Relaxed structures: LaCN2Br

In LaCN2Br, a fraction x of the Br atoms was replaced by I. Every composition used one cell of 10 atoms with 2 of these sites, and the atoms and the lattice relaxed.

LaCN2Br (P21/m), relaxed in AM05 (SIESTA):
{"group": "P2_1/m", "cell": {"a": 5.38, "b": 4.066, "c": 7.751, "beta": 100.22}, "sites": [["Br", "2e", 0.2599, 0.25, 0.5469], ["C", "2e", 0.3482, 0.75, 0.8614], ["La", "2e", 0.1757, 0.75, 0.2262], ["N", "2e", 0.12, 0.75, 0.8828], ["N", "2e", 0.4261, 0.25, 0.1538]]}

La2C2N4IBr (Pm), relaxed in PBEsol (our DFT code):
{"group": "Pm", "cell": {"a": 5.415, "b": 4.067, "c": 7.937, "beta": 99.61}, "sites": [["Br", "1a", 0.2608, 0, 0.5522], ["C", "1a", 0.6501, 0, 0.1327], ["C", "1b", 0.3486, 0.5, 0.8646], ["I", "1b", 0.738, 0.5, 0.4512], ["La", "1a", 0.8273, 0, 0.7841], ["La", "1b", 0.1771, 0.5, 0.218], ["N", "1a", 0.4294, 0, 0.1481], ["N", "1a", 0.8743, 0, 0.1141], ["N", "1b", 0.1255, 0.5, 0.8864], ["N", "1b", 0.5689, 0.5, 0.8487]]}

La2C2N4IBr (Pm), relaxed in AM05 (SIESTA):
{"group": "Pm", "cell": {"a": 5.435, "b": 4.096, "c": 7.974, "beta": 99.66}, "sites": [["Br", "1a", 0.2613, 0, 0.5512], ["C", "1a", 0.6504, 0, 0.134], ["C", "1b", 0.3482, 0.5, 0.8633], ["I", "1b", 0.7382, 0.5, 0.4516], ["La", "1a", 0.8274, 0, 0.7841], ["La", "1b", 0.1768, 0.5, 0.2184], ["N", "1a", 0.4261, 0, 0.148], ["N", "1a", 0.8776, 0, 0.115], ["N", "1b", 0.1222, 0.5, 0.8858], ["N", "1b", 0.5719, 0.5, 0.8486]]}
